Relaxed structures: KAuSe2

The amount of Mg in KAuSe2 was varied, by putting it in place of one Au atom in cells of 32 and 16 atoms. In each cell the atoms and the lattice relaxed.

KAuSe2 (P4/mbm), relaxed in r2SCAN+SOC:
{"group": "P4/mbm", "cell": {"a": 7.778, "c": 3.688}, "sites": [["Au", "2d", 0, 0.5, 0], ["K", "2a", 0, 0, 0], ["Se", "4h", 0.1518, 0.6518, 0.5]]}

Mg substituting for Au in KAuSe2 (P4/mbm), 12.5% Mg, relaxed in r2SCAN:
{"group": "Immm", "cell": {"a": 10.808, "b": 11.178, "c": 14.796}, "sites": [["Au", "2b", 0, 0.5, 0.5], ["Au", "2c", 0, 0, 0.5], ["Au", "2d", 0, 0.5, 0], ["Au", "4i", 0, 0, 0.2496], ["Au", "4j", 0, 0.5, 0.2504], ["K", "8k", 0.25, 0.25, 0.25], ["K", "8n", 0.2496, 0.2464, 0.5], ["Mg", "2a", 0, 0, 0], ["Se", "8l", 0, 0.1496, 0.375], ["Se", "8l", 0, 0.1562, 0.1297], ["Se", "8m", 0.1539, 0.5, 0.1251], ["Se", "8m", 0.1548, 0.5, 0.3756]]}

Mg substituting for Au in KAuSe2 (P4/mbm), 12.5% Mg, relaxed in PBEsol:
{"group": "Immm", "cell": {"a": 10.569, "b": 11.081, "c": 14.767}, "sites": [["Au", "2a", 0, 0, 0], ["Au", "2b", 0, 0.5, 0.5], ["Au", "2c", 0, 0, 0.5], ["Au", "4i", 0, 0, 0.2506], ["Au", "4j", 0, 0.5, 0.2492], ["K", "8k", 0.25, 0.25, 0.25], ["K", "8n", 0.2498, 0.2465, 0], ["Mg", "2d", 0, 0.5, 0], ["Se", "8l", 0, 0.3427, 0.1302], ["Se", "8l", 0, 0.3506, 0.3747], ["Se", "8m", 0.1561, 0, 0.1252], ["Se", "8m", 0.1573, 0, 0.3758]]}

Mg substituting for Au in KAuSe2 (P4/mbm), 12.5% Mg, relaxed in r2SCAN+SOC:
{"group": "Immm", "cell": {"a": 10.8, "b": 11.197, "c": 14.772}, "sites": [["Au", "2b", 0, 0.5, 0.5], ["Au", "2c", 0, 0, 0.5], ["Au", "2d", 0, 0.5, 0], ["Au", "4i", 0, 0, 0.2495], ["Au", "4j", 0, 0.5, 0.2504], ["K", "8k", 0.25, 0.25, 0.25], ["K", "8n", 0.2499, 0.2461, 0.5], ["Mg", "2a", 0, 0, 0], ["Se", "8l", 0, 0.1491, 0.3751], ["Se", "8l", 0, 0.1561, 0.1301], ["Se", "8m", 0.1537, 0.5, 0.1251], ["Se", "8m", 0.1546, 0.5, 0.3756]]}

Mg substituting for Au in KAuSe2 (P4/mbm), 12.5% Mg, relaxed in HSE06:
{"group": "Immm", "cell": {"a": 11.056, "b": 11.222, "c": 14.817}, "sites": [["Au", "2b", 0, 0.5, 0.5], ["Au", "2c", 0, 0, 0.5], ["Au", "2d", 0, 0.5, 0], ["Au", "4i", 0, 0, 0.2512], ["Au", "4j", 0, 0.5, 0.2505], ["K", "8k", 0.25, 0.25, 0.25], ["K", "8n", 0.2487, 0.2473, 0.5], ["Mg", "2a", 0, 0, 0], ["Se", "8l", 0, 0.148, 0.3758], ["Se", "8l", 0, 0.1527, 0.1302], ["Se", "8m", 0.1488, 0.5, 0.125], ["Se", "8m", 0.1499, 0.5, 0.3756]]}

Mg substituting for Au in KAuSe2 (P4/mbm), 25% Mg, relaxed in r2SCAN:
{"group": "Cmmm", "cell": {"a": 10.707, "b": 11.367, "c": 7.376}, "sites": [["Au", "2a", 0, 0, 0], ["Au", "2c", 0, 0.5, 0.5], ["Au", "2d", 0, 0, 0.5], ["K", "4e", 0.25, 0.25, 0], ["K", "4f", 0.25, 0.25, 0.5], ["Mg", "2b", 0, 0.5, 0], ["Se", "8n", 0, 0.3459, 0.2589], ["Se", "8o", 0.1562, 0, 0.249]]}

Mg substituting for Au in KAuSe2 (P4/mbm), 25% Mg, relaxed in PBEsol:
{"group": "Cmmm", "cell": {"a": 10.435, "b": 11.314, "c": 7.354}, "sites": [["Au", "2a", 0, 0, 0], ["Au", "2c", 0, 0.5, 0.5], ["Au", "2d", 0, 0, 0.5], ["K", "4e", 0.25, 0.25, 0], ["K", "4f", 0.25, 0.25, 0.5], ["Mg", "2b", 0, 0.5, 0], ["Se", "8n", 0, 0.3456, 0.2601], ["Se", "8o", 0.1594, 0, 0.2488]]}

Mg substituting for Au in KAuSe2 (P4/mbm), 25% Mg, relaxed in r2SCAN+SOC:
{"group": "Cmmm", "cell": {"a": 10.699, "b": 11.383, "c": 7.368}, "sites": [["Au", "2a", 0, 0, 0], ["Au", "2c", 0, 0.5, 0.5], ["Au", "2d", 0, 0, 0.5], ["K", "4e", 0.25, 0.25, 0], ["K", "4f", 0.25, 0.25, 0.5], ["Mg", "2b", 0, 0.5, 0], ["Se", "8n", 0, 0.3462, 0.2594], ["Se", "8o", 0.1559, 0, 0.249]]}

Mg substituting for Au in KAuSe2 (P4/mbm), 25% Mg, relaxed in HSE06:
{"group": "Cmmm", "cell": {"a": 10.926, "b": 11.498, "c": 7.35}, "sites": [["Au", "2a", 0, 0, 0], ["Au", "2c", 0, 0.5, 0.5], ["Au", "2d", 0, 0, 0.5], ["K", "4e", 0.25, 0.25, 0], ["K", "4f", 0.25, 0.25, 0.5], ["Mg", "2b", 0, 0.5, 0], ["Se", "8n", 0, 0.3481, 0.2615], ["Se", "8o", 0.1522, 0, 0.249]]}
